Orthorhombic Ta2VW3 from first principles

The starting structure is that of TaW (Cmmm), with 1/3 of the Ta replaced by V in one ordered arrangement.

We optimised the atoms and lattice with plane-wave PBEsol in GPAW, keeping the symmetry. For comparison we relaxed it with the machine-learned potential PET-MAD-S 1.6.

Computing times, on virtual CPUs of a shared server
Method | k-points | One run
PBEsol (GPAW) | 15×15×3 | 2.9 min on 8 CPUs
PET-MAD-S 1.6 | n/a | 2.5 s on 1 CPU
One run is the wall time to compute the 6-atom cell from scratch, at fixed geometry with those k-points, plus any analysis of its bands, orbitals and charges, which differs between methods.

The density of states is a broadened average over interpolated bands, and can be 20% or more from the value at the Fermi level itself.

The crystal is orthorhombic (Cmmm). Its primitive cell in extended XYZ format, in Å:
6
Lattice="1.5813 -2.2592 0 1.5813 2.2592 0 0 0 13.2799" pbc="T T T"
V 0 0 0
Ta 0 0 4.352
Ta 0 0 8.928
W 1.581 0 2.067
W 1.581 0 6.64
W 1.581 0 11.213

At 0 K, PET-MAD-S 1.6 finds no imaginary vibration in a supercell of 24 atoms.

Property | PBEsol | PET-MAD-S 1.6
Formation energy (eV/atom) | −0.052 | −0.077
Volume per atom (Å³) | 15.81 | 16.17
Bulk modulus (GPa) | n/a | 196
Density of states at E_F (states/eV per atom) | 0.76 | n/a

It has no band gap in PBEsol, and the states at the Fermi level are mainly W d, V d and Ta d.